Relaxed structures: Ca2Pd3AgSb4

In Ca2Pd3AgSb4, one Pd atom in 9 (5-fold site) was replaced by Li, Co or Zn. All runs used one cell of 30 atoms, in which the atoms and the lattice relaxed.

Ca2Pd3AgSb4 (C222), relaxed in r2SCAN:
{"group": "C222", "cell": {"a": 6.387, "b": 6.396, "c": 11.301}, "sites": [["Ag", "2b", 0, 0.5, 0], ["Ca", "4k", 0.25, 0.25, 0.7611], ["Pd", "2a", 0, 0, 0], ["Pd", "4k", 0.25, 0.25, 0.3692], ["Sb", "2c", 0, 0.5, 0.5], ["Sb", "2d", 0, 0, 0.5], ["Sb", "4k", 0.25, 0.25, 0.1396]]}

Ca2Pd3AgSb4 (C222), relaxed in PBEsol:
{"group": "C222", "cell": {"a": 6.332, "b": 6.343, "c": 11.205}, "sites": [["Ag", "2b", 0, 0.5, 0], ["Ca", "4k", 0.25, 0.25, 0.7617], ["Pd", "2a", 0, 0, 0], ["Pd", "4k", 0.25, 0.25, 0.3679], ["Sb", "2c", 0, 0.5, 0.5], ["Sb", "2d", 0, 0, 0.5], ["Sb", "4k", 0.25, 0.25, 0.1384]]}

Ca2Pd3AgSb4 (C222), relaxed in HSE06:
{"group": "C222", "cell": {"a": 6.356, "b": 6.364, "c": 11.368}, "sites": [["Ag", "2b", 0, 0.5, 0], ["Ca", "4k", 0.25, 0.25, 0.7627], ["Pd", "2a", 0, 0, 0], ["Pd", "4k", 0.25, 0.25, 0.3681], ["Sb", "2c", 0, 0.5, 0.5], ["Sb", "2d", 0, 0, 0.5], ["Sb", "4k", 0.25, 0.25, 0.1396]]}

Li substituting for Pd (5-fold site) in Ca2Pd3AgSb4 (C222), 1 in 9, relaxed in r2SCAN:
30
Lattice="4.5161 -4.5295 0 9.0236 4.5211 0 0 0 11.3278" pbc="T T T"
Ag 6.771 -2.268 0.014
Ag 6.809 2.23 0.008
Ag 11.241 2.286 0.008
Sb 11.283 -0.007 1.522
Sb 2.276 0.013 1.591
Sb 6.751 -0.019 1.591
Ca 4.496 -2.29 2.721
Ca 9.046 -2.246 2.721
Ca 9.025 2.258 2.667
Pd 11.283 -0.007 4.11
Pd 2.298 0.044 4.192
Pd 6.729 -0.05 4.192
Sb 4.501 -4.507 5.604
Sb 2.281 -2.277 5.594
Sb 9.042 -0.028 5.604
Sb 6.746 2.271 5.594
Sb 6.771 -2.268 5.707
Sb 4.513 -0.003 5.715
Li 9.025 2.258 7.118
Pd 4.482 -2.296 7.183
Pd 9.06 -2.24 7.183
Ca 2.295 0.039 8.666
Ca 6.732 -0.045 8.666
Ca 11.283 -0.007 8.721
Sb 9.025 2.258 9.69
Sb 4.509 -2.265 9.78
Sb 4.517 2.259 9.78
Pd 0.021 -0.012 11.325
Pd 4.513 -0.003 11.325
Pd 9.005 0.006 11.325

Li substituting for Pd (5-fold site) in Ca2Pd3AgSb4 (C222), 1 in 9, relaxed in PBEsol:
30
Lattice="4.4777 -4.4912 0 8.9467 4.4826 0 0 0 11.2213" pbc="T T T"
Ag 6.714 -2.248 0.012
Pd 4.475 -0.003 -0.001
Ag 6.752 2.211 0.006
Ag 11.144 2.266 0.006
Sb 11.187 -0.007 1.495
Sb 2.255 0.013 1.564
Sb 6.695 -0.019 1.564
Ca 8.948 2.238 2.635
Ca 4.459 -2.268 2.692
Ca 8.968 -2.229 2.692
Pd 2.276 0.042 4.14
Pd 6.673 -0.048 4.14
Pd 11.187 -0.007 4.06
Sb 2.25 -2.255 5.545
Sb 6.699 2.25 5.545
Sb 4.464 -4.479 5.554
Sb 8.963 -0.018 5.554
Sb 6.714 -2.248 5.659
Sb 4.475 -0.003 5.665
Pd 4.438 -2.282 7.125
Pd 8.99 -2.215 7.125
Li 8.948 2.238 7.067
Ca 2.278 0.039 8.591
Ca 6.672 -0.045 8.591
Ca 11.187 -0.007 8.637
Sb 8.948 2.238 9.607
Sb 4.468 -2.25 9.7
Sb 4.481 2.244 9.7
Pd 0.023 -0.021 11.214
Pd 8.927 0.015 11.214

Li substituting for Pd (5-fold site) in Ca2Pd3AgSb4 (C222), 1 in 9, relaxed in HSE06:
30
Lattice="4.4969 -4.5071 0 8.9837 4.4971 0 0 0 11.3996" pbc="T T T"
Ag 6.742 -2.257 0.02
Pd 0.015 -0.004 0.001
Pd 4.494 -0.003 0.003
Pd 8.972 -0.003 0.001
Ag 6.774 2.225 0.005
Ag 11.197 2.265 0.005
Sb 11.234 -0.008 1.536
Sb 2.264 0.008 1.599
Sb 6.723 -0.015 1.599
Ca 4.479 -2.278 2.716
Ca 9.005 -2.236 2.716
Ca 8.985 2.245 2.67
Pd 11.234 -0.008 4.126
Pd 6.697 -0.053 4.206
Pd 2.29 0.046 4.206
Sb 4.482 -4.479 5.629
Sb 2.279 -2.266 5.623
Sb 9.002 -0.035 5.629
Sb 6.708 2.259 5.623
Sb 6.742 -2.257 5.742
Sb 4.494 -0.003 5.746
Pd 4.459 -2.289 7.246
Pd 9.025 -2.225 7.246
Li 8.985 2.245 7.179
Ca 2.278 0.034 8.743
Ca 6.71 -0.041 8.743
Ca 11.234 -0.008 8.797
Sb 4.495 -2.247 9.844
Sb 4.492 2.241 9.844
Sb 8.985 2.245 9.753

Co substituting for Pd (5-fold site) in Ca2Pd3AgSb4 (C222), 1 in 9, relaxed in r2SCAN:
30
Lattice="4.5109 -4.5292 0 9.0383 4.5457 0 0 0 11.1134" pbc="T T T"
Ag 6.772 -2.259 0.029
Pd 4.516 0.005 0.02
Sb 2.237 -0.023 1.545
Sb 6.796 0.034 1.545
Sb 11.291 0.014 1.546
Ca 4.5 -2.273 2.673
Ca 9.044 -2.245 2.673
Ca 9.036 2.278 2.728
Pd 2.223 -0.027 4.136
Pd 6.81 0.038 4.136
Pd 11.291 0.014 4.153
Sb 6.772 -2.259 5.554
Sb 4.516 0.005 5.568
Sb 9.041 0.064 5.644
Sb 6.832 2.282 5.625
Sb 11.239 2.275 5.625
Sb 9.03 4.493 5.644
Co 9.036 2.278 6.832
Pd 4.516 -2.258 7.018
Pd 4.517 2.269 7.018
Ca 11.291 0.014 8.425
Ca 2.295 0.043 8.467
Ca 6.738 -0.032 8.467
Sb 9.036 2.278 9.298
Sb 4.481 -2.287 9.605
Sb 9.063 -2.231 9.605
Pd 9.035 0.099 11.047
Pd 9.036 4.458 11.047
Ag 6.901 2.287 11.07
Ag 11.17 2.27 11.07

Co substituting for Pd (5-fold site) in Ca2Pd3AgSb4 (C222), 1 in 9, relaxed in PBEsol:
30
Lattice="4.4727 -4.4852 0 8.962 4.5019 0 0 0 11.03" pbc="T T T"
Ag 6.715 -2.237 0.025
Pd 4.478 0.006 0.022
Sb 2.217 -0.022 1.521
Sb 6.739 0.033 1.521
Sb 11.196 0.014 1.519
Ca 4.462 -2.252 2.647
Ca 8.968 -2.222 2.647
Ca 8.959 2.256 2.703
Pd 2.208 -0.026 4.09
Pd 6.748 0.037 4.09
Pd 11.196 0.014 4.101
Sb 6.715 -2.237 5.516
Sb 4.478 0.006 5.527
Sb 8.964 0.058 5.599
Sb 6.767 2.26 5.587
Sb 11.151 2.253 5.587
Sb 8.954 4.455 5.599
Co 8.959 2.256 6.792
Pd 4.48 -2.234 6.985
Pd 4.477 2.245 6.985
Ca 2.274 0.041 8.407
Ca 6.683 -0.03 8.407
Ca 11.196 0.014 8.362
Sb 8.959 2.256 9.237
Sb 4.441 -2.267 9.55
Sb 8.988 -2.207 9.55
Pd 8.96 0.104 10.968
Ag 11.074 2.25 10.985
Ag 6.844 2.263 10.985
Pd 8.958 4.409 10.968

Co substituting for Pd (5-fold site) in Ca2Pd3AgSb4 (C222), 1 in 9, relaxed in HSE06:
30
Lattice="4.4871 -4.5111 0 8.9973 4.5342 0 0 0 11.1492" pbc="T T T"
Ag 6.738 -2.248 0.036
Pd 4.495 0.008 0.026
Sb 2.218 -0.027 1.547
Sb 6.772 0.043 1.547
Sb 11.237 0.019 1.559
Ca 4.477 -2.261 2.668
Ca 8.999 -2.235 2.668
Ca 8.993 2.275 2.733
Pd 2.198 -0.038 4.138
Pd 6.791 0.054 4.138
Pd 11.237 0.019 4.175
Sb 6.738 -2.248 5.562
Sb 4.495 0.008 5.578
Sb 8.999 0.066 5.676
Sb 6.8 2.278 5.651
Sb 11.187 2.272 5.651
Sb 8.988 4.483 5.676
Co 8.993 2.275 6.846
Pd 4.498 -2.241 7.046
Pd 4.491 2.257 7.046
Ca 2.284 0.043 8.512
Ca 6.705 -0.028 8.512
Ca 11.237 0.019 8.464
Sb 8.993 2.275 9.321
Sb 4.462 -2.274 9.629
Sb 9.014 -2.222 9.629
Pd 8.996 0.089 11.075
Ag 6.858 2.289 11.102
Ag 11.129 2.261 11.102
Pd 8.991 4.46 11.075

Zn substituting for Pd (5-fold site) in Ca2Pd3AgSb4 (C222), 1 in 9, relaxed in r2SCAN:
30
Lattice="4.5599 -4.567 0 9.1026 4.5498 0 0 0 11.1969" pbc="T T T"
Ag 2.295 -2.279 0.005
Ag 6.834 -2.289 0.015
Ag 6.813 2.267 0.005
Sb 11.385 -0.014 1.535
Sb 2.276 -0.003 1.551
Sb 6.832 -0.008 1.551
Ca 4.559 -2.286 2.65
Ca 9.109 -2.292 2.65
Ca 9.105 2.269 2.647
Pd 11.385 -0.014 4.136
Pd 2.288 0.012 4.154
Pd 6.82 -0.023 4.154
Sb 4.556 -4.538 5.559
Sb 2.308 -2.286 5.555
Sb 6.834 -2.289 5.612
Sb 4.554 -0.006 5.614
Sb 9.113 -0.04 5.559
Sb 6.801 2.274 5.555
Pd 4.543 -2.299 7.069
Pd 9.126 -2.28 7.069
Zn 9.105 2.269 7.086
Ca 6.789 -0.051 8.542
Ca 2.319 0.039 8.542
Ca 11.385 -0.014 8.598
Sb 4.568 -2.273 9.655
Sb 4.541 2.261 9.655
Sb 9.105 2.269 9.652
Pd 4.558 -4.535 11.193
Pd 4.554 -0.006 11.193
Pd 9.11 -0.044 11.193

Zn substituting for Pd (5-fold site) in Ca2Pd3AgSb4 (C222), 1 in 9, relaxed in PBEsol:
30
Lattice="4.5237 -4.53 0 9.0272 4.5097 0 0 0 11.0993" pbc="T T T"
Ag 2.281 -2.261 0.003
Ag 6.779 -2.272 0.016
Pd 4.517 -0.007 0.002
Ag 6.753 2.247 0.003
Sb 2.256 -0.004 1.525
Sb 6.778 -0.009 1.525
Sb 11.292 -0.017 1.508
Ca 4.523 -2.266 2.625
Ca 9.031 2.248 2.615
Ca 4.511 2.253 2.625
Pd 2.268 0.009 4.103
Pd 6.766 -0.022 4.103
Pd 11.292 -0.017 4.084
Sb 4.52 -4.506 5.511
Sb 2.284 -2.267 5.507
Sb 9.038 -0.037 5.511
Sb 6.75 2.253 5.507
Sb 6.779 -2.272 5.564
Sb 4.517 -0.007 5.565
Pd 4.504 -2.283 7.019
Pd 9.054 -2.261 7.019
Zn 9.031 2.248 7.043
Ca 2.299 0.036 8.473
Ca 6.735 -0.05 8.473
Ca 11.292 -0.017 8.521
Sb 4.533 -2.254 9.583
Sb 4.501 2.241 9.583
Sb 9.031 2.248 9.594
Pd 4.523 -4.503 11.091
Pd 9.035 -0.041 11.091

Zn substituting for Pd (5-fold site) in Ca2Pd3AgSb4 (C222), 1 in 9, relaxed in HSE06:
30
Lattice="4.5345 -4.5426 0 9.0566 4.5304 0 0 0 11.2914" pbc="T T T"
Pd 4.533 -4.509 0.001
Ag 2.281 -2.264 0.008
Ag 6.798 -2.275 0.016
Pd 9.062 -0.042 0.001
Ag 6.78 2.256 0.008
Sb 11.326 -0.01 1.542
Sb 2.265 -0.001 1.565
Sb 6.795 -0.007 1.565
Ca 4.533 -2.275 2.646
Ca 9.062 -2.276 2.646
Ca 9.059 2.261 2.656
Pd 11.326 -0.01 4.147
Pd 2.289 0.023 4.175
Pd 6.772 -0.032 4.175
Sb 4.531 -4.502 5.583
Sb 2.307 -2.273 5.581
Sb 9.064 -0.049 5.583
Sb 6.754 2.265 5.581
Sb 6.798 -2.275 5.665
Sb 4.53 -0.004 5.669
Pd 4.509 -2.294 7.151
Pd 9.086 -2.256 7.151
Zn 9.059 2.261 7.155
Ca 6.756 -0.051 8.649
Ca 2.305 0.043 8.649
Ca 11.326 -0.01 8.714
Sb 4.542 -2.256 9.74
Sb 4.519 2.248 9.74
Sb 9.059 2.261 9.733
Pd 4.53 -0.004 11.29
